Relaxed structures: Hf4S4SeTe3

In Hf4S4SeTe3, one Te atom in 6 (site 3 of 3) was replaced by P or Sb. All runs used one cell of 24 atoms, in which the atoms and the lattice relaxed.

Hf4S4SeTe3 (P1), relaxed in r2SCAN+D3(BJ) (VASP):
24
Lattice="0 7.5159 0 1.5828 -3.7579 -6.3104 -11.4815 -1.879 -6.2155" pbc="T T T"
Hf -9.956 -3.758 -11.421
Hf -9.956 0 -11.421
S -8.963 -1.879 -10.056
S -8.963 1.879 -10.056
S -2.909 -1.879 -8.539
S -2.909 1.879 -8.539
Te -6.252 -3.758 -8.273
Hf -10.744 -1.879 -8.261
Te -6.252 0 -8.273
Hf -10.744 1.879 -8.261
S -9.747 0 -6.892
S -9.747 3.758 -6.892
Te -0.039 -3.758 -6.716
Hf -4.706 -1.879 -6.737
Te -0.039 0 -6.716
Hf -4.706 1.879 -6.737
S -3.665 0 -5.396
S -3.665 3.758 -5.396
Se -6.773 -1.879 -5.043
Se -6.773 1.879 -5.043
Hf -5.499 0 -3.636
Te -0.828 1.879 -3.556
Hf -5.499 3.758 -3.636
Te -0.828 5.637 -3.556

Hf4S4SeTe3 (started in P1), relaxed in rev-vdW-DF2 (VASP) (doubtful: it relaxed to a cell whose proportions differ from the given one's by over 8%):
{"group": "Cm", "cell": {"a": 25.984, "b": 3.742, "c": 6.48, "beta": 104.39}, "sites": [["Hf", "2a", 0.0085, 0.5, 0.8419], ["Hf", "2a", 0.0086, 0, 0.3413], ["Hf", "2a", 0.2543, 0.5, 0.0919], ["Hf", "2a", 0.255, 0, 0.5845], ["S", "2a", 0.0608, 0, 0.7275], ["S", "2a", 0.0612, 0.5, 0.2271], ["S", "2a", 0.3077, 0, 0.9731], ["S", "2a", 0.309, 0.5, 0.4772], ["Se", "2a", 0.1903, 0, 0.1903], ["Te", "2a", 0.1795, 0.5, 0.6805], ["Te", "2a", 0.4323, 0.5, 0.9325], ["Te", "2a", 0.4325, 0, 0.4322]]}

P substituting for Te (site 3 of 3) in Hf4S4SeTe3 (P1), 1 in 6, relaxed in r2SCAN+D3(BJ) (VASP):
24
Lattice="0 7.4207 0 1.5577 -3.7104 -6.2628 -11.5261 -1.8553 -6.2251" pbc="T T T"
Hf -10.026 -3.71 -11.403
Hf -10.086 0 -11.322
S -8.989 -1.893 -10.06
S -8.989 1.892 -10.06
S -2.94 -1.855 -8.488
S -2.948 1.855 -8.486
Hf -10.825 -1.777 -8.321
Hf -10.825 1.777 -8.321
Te -6.319 -0.001 -8.241
Te -6.321 3.711 -8.237
S -9.779 0 -6.856
S -9.863 3.71 -6.919
Te -0.131 -3.71 -6.696
Hf -4.739 -1.856 -6.699
Te -0.131 0 -6.696
Hf -4.744 1.856 -6.698
S -3.686 0.003 -5.367
S -3.684 3.707 -5.367
Se -6.823 1.855 -5.031
Se -6.818 5.565 -5.032
Te -0.906 -1.855 -3.559
Hf -5.526 0.002 -3.626
Hf -5.523 3.709 -3.626
P -0.494 1.855 -3.455

P substituting for Te (site 3 of 3) in Hf4S4SeTe3 (P1), 1 in 6, relaxed in rev-vdW-DF2 (VASP) (doubtful: it relaxed to a cell whose proportions differ from the given one's by over 8%):
24
Lattice="0 7.3963 0 1.5521 -3.6982 -6.2401 -11.4438 -1.8491 -6.1924" pbc="T T T"
Hf -9.947 -3.698 -11.353
Hf -10.009 0 -11.274
S -8.889 -1.885 -10.007
S -8.889 1.885 -10.007
S -2.879 -1.849 -8.445
S -2.888 1.849 -8.443
Hf -10.746 -1.773 -8.28
Hf -10.746 1.773 -8.28
Te -6.303 -0.001 -8.211
Te -6.306 3.699 -8.206
S -9.759 3.698 -6.877
S -9.674 0 -6.817
Te -0.159 -3.698 -6.68
Hf -4.696 -1.85 -6.669
Te -0.159 0 -6.68
Hf -4.701 1.85 -6.668
S -3.621 0.003 -5.333
S -3.62 3.695 -5.333
Se -6.814 1.85 -5.015
Se -6.809 5.547 -5.015
Te -0.931 -1.849 -3.553
Hf -5.482 0.002 -3.608
Hf -5.478 3.696 -3.608
P -0.531 1.849 -3.452

Sb substituting for Te (site 3 of 3) in Hf4S4SeTe3 (P1), 1 in 6, relaxed in r2SCAN+D3(BJ) (VASP):
24
Lattice="-0.0001 7.4633 0 1.5708 -3.7317 -6.2689 -11.5792 -1.8657 -6.2208" pbc="T T T"
Hf -10.05 -3.732 -11.39
Hf -10.043 0 -11.376
S -9.037 -1.875 -10.033
S -9.037 1.875 -10.033
S -2.961 -1.866 -8.502
S -2.96 1.866 -8.5
Hf -10.818 -1.855 -8.253
Hf -10.818 1.856 -8.253
Te -6.325 -3.731 -8.247
Te -6.325 -0.001 -8.247
S -9.818 0 -6.873
S -9.83 3.732 -6.886
Te -0.067 -3.728 -6.678
Hf -4.762 -1.866 -6.715
Te -0.067 -0.004 -6.678
Hf -4.768 1.866 -6.717
S -3.716 0.002 -5.379
S -3.716 3.729 -5.378
Se -6.839 -1.866 -5.038
Se -6.84 1.866 -5.037
Hf -5.554 0 -3.634
Sb -0.94 1.866 -3.561
Hf -5.554 3.732 -3.634
Te -0.848 -1.866 -3.544

Sb substituting for Te (site 3 of 3) in Hf4S4SeTe3 (P1), 1 in 6, relaxed in rev-vdW-DF2 (VASP) (doubtful: it relaxed to a cell whose proportions differ from the given one's by over 8%):
24
Lattice="-0.0001 7.4209 0 1.5621 -3.7105 -6.2451 -11.5142 -1.8552 -6.197" pbc="T T T"
Hf -9.99 -3.71 -11.348
Hf -9.986 0 -11.338
S -8.955 -1.864 -9.987
S -8.954 1.864 -9.987
S -2.907 -1.855 -8.463
S -2.907 1.855 -8.459
Te -6.323 -3.708 -8.222
Hf -10.759 -1.847 -8.22
Te -6.323 -0.002 -8.222
Hf -10.759 1.848 -8.22
S -9.739 3.711 -6.853
S -9.729 0 -6.842
Te -0.106 -3.707 -6.662
Hf -4.723 -1.855 -6.683
Te -0.106 -0.004 -6.662
Hf -4.734 1.855 -6.688
S -3.654 0.005 -5.345
S -3.654 3.706 -5.344
Se -6.837 -1.855 -5.03
Se -6.84 1.855 -5.027
Hf -5.519 0 -3.619
Sb -0.984 1.855 -3.56
Hf -5.519 3.71 -3.619
Te -0.883 -1.855 -3.541
